Relaxed structures: Co2PCl

Hydrostatic pressure was applied to Co2PCl. The atoms and the lattice relaxed at each pressure.

Co2PCl (R3m), at 1 GPa, spin-polarized, relaxed in rev-vdW-DF2 (VASP):
{"group": "R3m", "cell": {"a": 3.41, "c": 19.199}, "sites": [["Cl", "3a", 0, 0, 0.7348], ["Co", "3a", 0, 0, 0.1329], ["Co", "3a", 0, 0, 0.8809], ["P", "3a", 0, 0, 0.2514]]}

Co2PCl (R3m), at 2 GPa, spin-polarized, relaxed in rev-vdW-DF2 (VASP):
{"group": "R3m", "cell": {"a": 3.399, "c": 18.923}, "sites": [["Cl", "3a", 0, 0, 0.2663], ["Co", "3a", 0, 0, 0.1188], ["Co", "3a", 0, 0, 0.8675], ["P", "3a", 0, 0, 0.7474]]}

Co2PCl (R3m), at 4 GPa, spin-polarized, relaxed in rev-vdW-DF2 (VASP):
{"group": "R3m", "cell": {"a": 3.379, "c": 18.513}, "sites": [["Cl", "3a", 0, 0, 0.2677], ["Co", "3a", 0, 0, 0.1185], ["Co", "3a", 0, 0, 0.8683], ["P", "3a", 0, 0, 0.7455]]}
